Relaxed structures: ScPtPdIn

In ScPtPdIn, one In atom in 8 was replaced by Ge, Cd or Tl. All runs used one cell of 32 atoms, in which the atoms and the lattice relaxed.

ScPtPdIn (F-43m), relaxed in PBEsol:
{"group": "F-43m", "cell": {"a": 6.492}, "sites": [["In", "4b", 0, 0, 0.5], ["Pd", "4d", 0.25, 0.25, 0.75], ["Pt", "4c", 0.25, 0.25, 0.25], ["Sc", "4a", 0, 0, 0]]}

ScPtPdIn (F-43m), relaxed in r2SCAN+SOC:
{"group": "F-43m", "cell": {"a": 6.532}, "sites": [["In", "4b", 0, 0, 0.5], ["Pd", "4d", 0.25, 0.25, 0.75], ["Pt", "4c", 0.25, 0.25, 0.25], ["Sc", "4a", 0, 0, 0]]}

ScPtPdIn (F-43m), relaxed in HSE06:
{"group": "F-43m", "cell": {"a": 6.542}, "sites": [["In", "4b", 0, 0, 0.5], ["Pd", "4d", 0.25, 0.25, 0.75], ["Pt", "4c", 0.25, 0.25, 0.25], ["Sc", "4a", 0, 0, 0]]}

ScPtPdIn (F-43m), relaxed in HSEsol:
{"group": "F-43m", "cell": {"a": 6.48}, "sites": [["In", "4b", 0, 0, 0.5], ["Pd", "4d", 0.25, 0.25, 0.75], ["Pt", "4c", 0.25, 0.25, 0.25], ["Sc", "4a", 0, 0, 0]]}

Ge substituting for In in ScPtPdIn (F-43m), 1 in 8, relaxed in r2SCAN:
{"group": "F-43m", "cell": {"a": 13.031}, "sites": [["Ge", "4d", 0.25, 0.25, 0.75], ["In", "4c", 0.25, 0.25, 0.25], ["In", "24f", 0, 0, 0.2497], ["Pd", "16e", 0.1249, 0.1249, 0.1249], ["Pd", "16e", 0.1289, 0.1289, 0.6289], ["Pt", "16e", 0.1244, 0.1244, 0.3756], ["Pt", "16e", 0.1284, 0.1284, 0.8716], ["Sc", "4a", 0, 0, 0], ["Sc", "4b", 0, 0, 0.5], ["Sc", "24g", 0.0003, 0.25, 0.75]]}

Ge substituting for In in ScPtPdIn (F-43m), 1 in 8, relaxed in PBEsol:
{"group": "F-43m", "cell": {"a": 12.943}, "sites": [["Ge", "4d", 0.25, 0.25, 0.75], ["In", "4c", 0.25, 0.25, 0.25], ["In", "24f", 0, 0, 0.2497], ["Pd", "16e", 0.1246, 0.1246, 0.1246], ["Pd", "16e", 0.129, 0.129, 0.629], ["Pt", "16e", 0.1245, 0.1245, 0.3755], ["Pt", "16e", 0.1288, 0.1288, 0.8712], ["Sc", "4a", 0, 0, 0], ["Sc", "4b", 0, 0, 0.5], ["Sc", "24g", 0.0001, 0.25, 0.25]]}

Ge substituting for In in ScPtPdIn (F-43m), 1 in 8, relaxed in r2SCAN+SOC:
{"group": "F-43m", "cell": {"a": 13.022}, "sites": [["Ge", "4d", 0.25, 0.25, 0.75], ["In", "4c", 0.25, 0.25, 0.25], ["In", "24f", 0, 0, 0.2497], ["Pd", "16e", 0.1248, 0.1248, 0.1248], ["Pd", "16e", 0.1285, 0.1285, 0.6285], ["Pt", "16e", 0.1245, 0.1245, 0.3755], ["Pt", "16e", 0.1287, 0.1287, 0.8713], ["Sc", "4a", 0, 0, 0], ["Sc", "4b", 0, 0, 0.5], ["Sc", "24g", 0.0002, 0.25, 0.75]]}

Ge substituting for In in ScPtPdIn (F-43m), 1 in 8, relaxed in HSE06:
{"group": "F-43m", "cell": {"a": 13.041}, "sites": [["Ge", "4d", 0.25, 0.25, 0.75], ["In", "4c", 0.25, 0.25, 0.25], ["In", "24f", 0, 0, 0.2495], ["Pd", "16e", 0.1248, 0.1248, 0.1248], ["Pd", "16e", 0.1285, 0.1285, 0.6285], ["Pt", "16e", 0.1245, 0.1245, 0.3755], ["Pt", "16e", 0.1289, 0.1289, 0.8711], ["Sc", "4a", 0, 0, 0], ["Sc", "4b", 0, 0, 0.5], ["Sc", "24g", 0.0005, 0.25, 0.75]]}

Ge substituting for In in ScPtPdIn (F-43m), 1 in 8, relaxed in HSEsol:
{"group": "F-43m", "cell": {"a": 12.915}, "sites": [["Ge", "4d", 0.25, 0.25, 0.75], ["In", "4c", 0.25, 0.25, 0.25], ["In", "24f", 0, 0, 0.2494], ["Pd", "16e", 0.1248, 0.1248, 0.1248], ["Pd", "16e", 0.1284, 0.1284, 0.6284], ["Pt", "16e", 0.1245, 0.1245, 0.3755], ["Pt", "16e", 0.1291, 0.1291, 0.8709], ["Sc", "4a", 0, 0, 0], ["Sc", "4b", 0, 0, 0.5], ["Sc", "24g", 0.0004, 0.25, 0.75]]}

Cd substituting for In in ScPtPdIn (F-43m), 1 in 8, relaxed in r2SCAN:
{"group": "F-43m", "cell": {"a": 13.066}, "sites": [["Cd", "4d", 0.25, 0.25, 0.75], ["In", "4c", 0.25, 0.25, 0.25], ["In", "24f", 0, 0, 0.2502], ["Pd", "16e", 0.1245, 0.1245, 0.6245], ["Pd", "16e", 0.1254, 0.1254, 0.1254], ["Pt", "16e", 0.124, 0.124, 0.876], ["Pt", "16e", 0.1253, 0.1253, 0.3747], ["Sc", "4a", 0, 0, 0], ["Sc", "4b", 0, 0, 0.5], ["Sc", "24g", 0.0013, 0.25, 0.75]]}

Cd substituting for In in ScPtPdIn (F-43m), 1 in 8, relaxed in PBEsol:
{"group": "F-43m", "cell": {"a": 12.977}, "sites": [["Cd", "4d", 0.25, 0.25, 0.75], ["In", "4c", 0.25, 0.25, 0.25], ["In", "24f", 0, 0, 0.2501], ["Pd", "16e", 0.1246, 0.1246, 0.6246], ["Pd", "16e", 0.1254, 0.1254, 0.1254], ["Pt", "16e", 0.1241, 0.1241, 0.8759], ["Pt", "16e", 0.1252, 0.1252, 0.3748], ["Sc", "4a", 0, 0, 0], ["Sc", "4b", 0, 0, 0.5], ["Sc", "24g", 0.0014, 0.25, 0.75]]}

Cd substituting for In in ScPtPdIn (F-43m), 1 in 8, relaxed in r2SCAN+SOC:
{"group": "F-43m", "cell": {"a": 13.058}, "sites": [["Cd", "4d", 0.25, 0.25, 0.75], ["In", "4c", 0.25, 0.25, 0.25], ["In", "24f", 0, 0, 0.2502], ["Pd", "16e", 0.1245, 0.1245, 0.6245], ["Pd", "16e", 0.1254, 0.1254, 0.1254], ["Pt", "16e", 0.1239, 0.1239, 0.8761], ["Pt", "16e", 0.1253, 0.1253, 0.3747], ["Sc", "4a", 0, 0, 0], ["Sc", "4b", 0, 0, 0.5], ["Sc", "24g", 0.0013, 0.25, 0.75]]}

Cd substituting for In in ScPtPdIn (F-43m), 1 in 8, relaxed in HSE06:
{"group": "F-43m", "cell": {"a": 13.08}, "sites": [["Cd", "4d", 0.25, 0.25, 0.75], ["In", "4c", 0.25, 0.25, 0.25], ["In", "24f", 0, 0, 0.2502], ["Pd", "16e", 0.1244, 0.1244, 0.6244], ["Pd", "16e", 0.1254, 0.1254, 0.1254], ["Pt", "16e", 0.1238, 0.1238, 0.8762], ["Pt", "16e", 0.1252, 0.1252, 0.3748], ["Sc", "4a", 0, 0, 0], ["Sc", "4b", 0, 0, 0.5], ["Sc", "24g", 0.0012, 0.25, 0.75]]}

Cd substituting for In in ScPtPdIn (F-43m), 1 in 8, relaxed in HSEsol:
{"group": "F-43m", "cell": {"a": 12.953}, "sites": [["Cd", "4d", 0.25, 0.25, 0.75], ["In", "4c", 0.25, 0.25, 0.25], ["In", "24f", 0, 0, 0.2502], ["Pd", "16e", 0.1245, 0.1245, 0.6245], ["Pd", "16e", 0.1254, 0.1254, 0.1254], ["Pt", "16e", 0.1239, 0.1239, 0.8761], ["Pt", "16e", 0.1252, 0.1252, 0.3748], ["Sc", "4a", 0, 0, 0], ["Sc", "4b", 0, 0, 0.5], ["Sc", "24g", 0.0013, 0.25, 0.75]]}

Tl substituting for In in ScPtPdIn (F-43m), 1 in 8, relaxed in r2SCAN:
{"group": "F-43m", "cell": {"a": 13.09}, "sites": [["In", "4c", 0.25, 0.25, 0.25], ["In", "24f", 0, 0, 0.2501], ["Pd", "16e", 0.1228, 0.1228, 0.6228], ["Pd", "16e", 0.1259, 0.1259, 0.1259], ["Pt", "16e", 0.1225, 0.1225, 0.8775], ["Pt", "16e", 0.1254, 0.1254, 0.3746], ["Sc", "4a", 0, 0, 0], ["Sc", "4b", 0, 0, 0.5], ["Sc", "24g", 0.0005, 0.25, 0.75], ["Tl", "4d", 0.25, 0.25, 0.75]]}

Tl substituting for In in ScPtPdIn (F-43m), 1 in 8, relaxed in PBEsol:
{"group": "F-43m", "cell": {"a": 13.0}, "sites": [["In", "4c", 0.25, 0.25, 0.25], ["In", "24f", 0, 0, 0.2501], ["Pd", "16e", 0.123, 0.123, 0.623], ["Pd", "16e", 0.1257, 0.1257, 0.1257], ["Pt", "16e", 0.1228, 0.1228, 0.8772], ["Pt", "16e", 0.1253, 0.1253, 0.3747], ["Sc", "4a", 0, 0, 0], ["Sc", "4b", 0, 0, 0.5], ["Sc", "24g", 0.0005, 0.25, 0.75], ["Tl", "4d", 0.25, 0.25, 0.75]]}

Tl substituting for In in ScPtPdIn (F-43m), 1 in 8, relaxed in r2SCAN+SOC:
{"group": "F-43m", "cell": {"a": 13.079}, "sites": [["In", "4c", 0.25, 0.25, 0.25], ["In", "24f", 0, 0, 0.25], ["Pd", "16e", 0.1229, 0.1229, 0.6229], ["Pd", "16e", 0.1259, 0.1259, 0.1259], ["Pt", "16e", 0.1226, 0.1226, 0.8774], ["Pt", "16e", 0.1254, 0.1254, 0.3746], ["Sc", "4a", 0, 0, 0], ["Sc", "4b", 0, 0, 0.5], ["Sc", "24g", 0.0006, 0.25, 0.75], ["Tl", "4d", 0.25, 0.25, 0.75]]}

Tl substituting for In in ScPtPdIn (F-43m), 1 in 8, relaxed in HSE06:
{"group": "F-43m", "cell": {"a": 13.099}, "sites": [["In", "4c", 0.25, 0.25, 0.25], ["In", "24f", 0, 0, 0.25], ["Pd", "16e", 0.123, 0.123, 0.623], ["Pd", "16e", 0.1258, 0.1258, 0.1258], ["Pt", "16e", 0.1228, 0.1228, 0.8772], ["Pt", "16e", 0.1253, 0.1253, 0.3747], ["Sc", "4a", 0, 0, 0], ["Sc", "4b", 0, 0, 0.5], ["Sc", "24g", 0.0004, 0.25, 0.75], ["Tl", "4d", 0.25, 0.25, 0.75]]}

Tl substituting for In in ScPtPdIn (F-43m), 1 in 8, relaxed in HSEsol:
{"group": "F-43m", "cell": {"a": 12.973}, "sites": [["In", "4c", 0.25, 0.25, 0.25], ["In", "24f", 0, 0, 0.25], ["Pd", "16e", 0.1231, 0.1231, 0.6231], ["Pd", "16e", 0.1258, 0.1258, 0.1258], ["Pt", "16e", 0.1229, 0.1229, 0.8771], ["Pt", "16e", 0.1253, 0.1253, 0.3747], ["Sc", "4a", 0, 0, 0], ["Sc", "4b", 0, 0, 0.5], ["Sc", "24g", 0.0005, 0.25, 0.75], ["Tl", "4d", 0.25, 0.25, 0.75]]}
